Zn2GaPN4 (Pmn21)

Zn2GaPN4 was derived from Mg2GaPN4 (Pmn21) by replacing Mg by Zn.

The geometry is from HSE06 (our DFT code, 420 eV cutoff) under symmetry constraints. Single-point runs followed with the hybrid DD-r2SCANH+SOC (our DFT code). Values from r2SCAN (our DFT code) follow a separate relaxation.

Computing times, on virtual CPUs of a shared AMD EPYC server
Method | k-points | One run
HSE06 (our DFT code) | 3×3×3 | 77 s on 1 CPU
r2SCAN (our DFT code) | 4×5×5 | 79 s on 1 CPU
MGGAC (VASP) | 4×5×5 | not given
r2SCAN+D3(BJ)-ATM (our DFT code) | 4×5×5 | 34 s on 1 CPU
DD-r2SCANH+SOC (our DFT code) | 3×3×3 | 3.6 min on 4 CPUs
One run is the wall time to compute the 16-atom cell from scratch, at fixed geometry with those k-points, plus any analysis of its bands, orbitals and charges, which differs between methods. One run of DD-r2SCANH+SOC (our DFT code) leaves out the run for its permittivity. Semilocal runs correct the energies, forces and stresses of HSE06 (our DFT code) for a coarse k-mesh, and a single run's time leaves them out.

The formation energy's elemental references include orthorhombic P. DD-r2SCANH is a dielectric-dependent global hybrid on r2SCAN, whose share of exact exchange is 1/ε∞. By the cell's electronic permittivity in r2SCAN, 1/ε∞ is 19.7%. The HSE06 k-mesh is coarse, which can put its gap about 0.05 eV off.

Property | HSE06 | r2SCAN | DD-r2SCANH+SOC
Band gap (eV) | 3.64 | 2.62 | 4.21
Formation energy (eV/atom) | −0.502 | −0.581 | n/a
Volume per atom (Å³) | 10.64 | 10.61 | n/a
Bulk modulus (GPa) | 197 | 198 | n/a
Harmonic-mean electron mass (m_e) | 0.309 | 0.295 | n/a
Harmonic-mean hole mass (m_e) | 1.04 | 1.08 | n/a

In HSE06 the gap is direct.

At 0 K, PBEsol in our DFT code finds no imaginary vibration at the zone centre.

The crystal is orthorhombic (Pmn21). Its primitive cell in fractional coordinates:
a, b, c = 6.08, 5.495, 5.097 Å; α, β, γ = 90°, 90°, 90°
N 0 0.6105 0.8863
N 0.5 0.3895 0.3863
N 0 0.3382 0.3298
N 0.5 0.6618 0.8298
N 0.2246 0.1866 0.9054
N 0.2754 0.8134 0.4054
N 0.7754 0.1866 0.9054
N 0.7246 0.8134 0.4054
Zn 0.2479 0.8321 0.007
Zn 0.2521 0.1679 0.507
Zn 0.7521 0.8321 0.007
Zn 0.7479 0.1679 0.507
P 0 0.3323 0.0075
P 0.5 0.6677 0.5075
Ga 0 0.6469 0.5064
Ga 0.5 0.3531 0.0064

Zn has 4 N at 2.01 to 2.04 Å; Ga has 4 N at 1.92 to 1.98 Å; P has 4 N at 1.64 to 1.67 Å.